Relaxed structures: MgSn2O3

Sheets with different numbers of (001) layers were taken from layered MgSn2O3, stacked as in the bulk. Indices refer to the conventional cell of the ordered crystal (Pmmn). Each sheet stands free in vacuum, and its atoms and in-plane lattice relaxed.

MgSn2O3 (Pmmn), relaxed in HSE06+D3 (VASP):
{"group": "Pmmn", "origin": 2, "cell": {"a": 3.781, "b": 11.385, "c": 4.828}, "sites": [["Mg", "2a", 0.25, 0.25, 0.8861], ["O", "2b", 0.25, 0.75, 0.9965], ["O", "4e", 0.25, 0.0806, 0.9988], ["Sn", "4e", 0.25, 0.5817, 0.7684]]}

A sheet of MgSn2O3 (Pmmn), 1 layer, relaxed in HSE06+D3 (VASP):
12
Lattice="11.512 0 0 0 3.6935 0 0 0 15.3197" pbc="T T F"
Sn 3.508 0 6.281
Sn 8.004 0 6.281
O 5.756 0 6.718
Mg 5.756 1.847 7.364
O 3.807 1.847 7.456
O 7.705 1.847 7.456
O 1.949 0 7.863
O 9.563 0 7.863
Mg 0 0 7.956
O 0 1.847 8.602
Sn 2.248 1.847 9.038
Sn 9.264 1.847 9.038

A sheet of MgSn2O3 (Pmmn), 1 layer, relaxed in rVV10 (our DFT code):
12
Lattice="11.8467 0 0 0 3.7081 0 0 0 15.3197" pbc="T T F"
Sn 3.606 0 6.249
Sn 8.241 0 6.249
O 5.923 0 6.62
Mg 5.923 1.854 7.315
O 3.951 1.854 7.477
O 7.896 1.854 7.477
O 1.973 0 7.843
O 9.874 0 7.843
Mg 0 0 8.004
O 0 1.854 8.699
Sn 2.317 1.854 9.071
Sn 9.529 1.854 9.071

A sheet of MgSn2O3 (Pmmn), 1 layer, relaxed in r2SCAN+D3(BJ) (our DFT code):
12
Lattice="11.5144 0 0 0 3.7103 0 0 0 15.3197" pbc="T T F"
Sn 3.532 0 6.297
Sn 7.982 0 6.297
O 5.757 0 6.803
Mg 5.757 1.855 7.436
O 3.802 1.855 7.468
O 7.712 1.855 7.468
Mg 0 0 7.883
O 1.955 0 7.852
O 9.56 0 7.852
O 0 1.855 8.517
Sn 2.225 1.855 9.022
Sn 9.289 1.855 9.022

A sheet of MgSn2O3 (Pmmn), 2 layers, relaxed in HSE06+D3 (VASP):
24
Lattice="11.4579 0 0 0 3.8017 0 0 0 20.2024" pbc="T T F"
Sn 3.709 0 6.444
Sn 7.749 0 6.444
Mg 0 0 7.332
O 5.729 0 7.364
O 3.775 1.901 7.606
O 7.683 1.901 7.606
O 1.938 0 7.72
O 9.52 0 7.72
O 0 1.901 7.773
Mg 5.729 1.901 7.959
Sn 1.994 1.901 8.827
Sn 9.464 1.901 8.827
Sn 3.735 0 11.376
Sn 7.723 0 11.376
Mg 0 0 12.243
O 5.729 0 12.429
O 3.791 1.901 12.482
O 7.666 1.901 12.482
O 1.954 0 12.596
O 9.504 0 12.596
O 0 1.901 12.838
Mg 5.729 1.901 12.871
Sn 2.02 1.901 13.758
Sn 9.438 1.901 13.758

A sheet of MgSn2O3 (Pmmn), 2 layers, relaxed in rVV10 (our DFT code):
24
Lattice="12.0934 0 0 0 3.7479 0 0 0 20.2024" pbc="T T F"
Sn 3.866 0 6.294
Sn 8.227 0 6.294
O 6.047 0 7.028
Mg 0 0 7.449
O 2.007 0 7.588
O 10.086 0 7.588
O 4.037 1.874 7.552
O 8.056 1.874 7.552
Mg 6.047 1.874 7.7
O 0 1.874 8.063
Sn 2.176 1.874 8.828
Sn 9.918 1.874 8.828
Sn 3.871 0 11.374
Sn 8.222 0 11.374
O 6.047 0 12.139
Mg 0 0 12.502
O 4.039 1.874 12.615
O 8.054 1.874 12.615
O 2.01 0 12.651
O 10.084 0 12.651
Mg 6.047 1.874 12.754
O 0 1.874 13.175
Sn 2.181 1.874 13.908
Sn 9.913 1.874 13.908

A sheet of MgSn2O3 (Pmmn), 2 layers, relaxed in r2SCAN+D3(BJ) (our DFT code):
24
Lattice="11.3217 0 0 0 3.8387 0 0 0 20.2024" pbc="T T F"
Sn 3.686 0 6.522
Sn 7.635 0 6.522
Mg 0 0 7.297
O 5.661 0 7.509
O 0 1.919 7.698
O 3.72 1.919 7.661
O 7.602 1.919 7.661
O 1.912 0 7.786
O 9.409 0 7.786
Mg 5.661 1.919 8.095
Sn 1.934 1.919 8.856
Sn 9.387 1.919 8.856
Sn 3.727 0 11.347
Sn 7.595 0 11.347
Mg 0 0 12.108
O 3.748 1.919 12.416
O 7.573 1.919 12.416
O 1.941 0 12.542
O 5.661 0 12.504
O 9.381 0 12.542
O 0 1.919 12.694
Mg 5.661 1.919 12.906
Sn 1.975 1.919 13.68
Sn 9.347 1.919 13.68
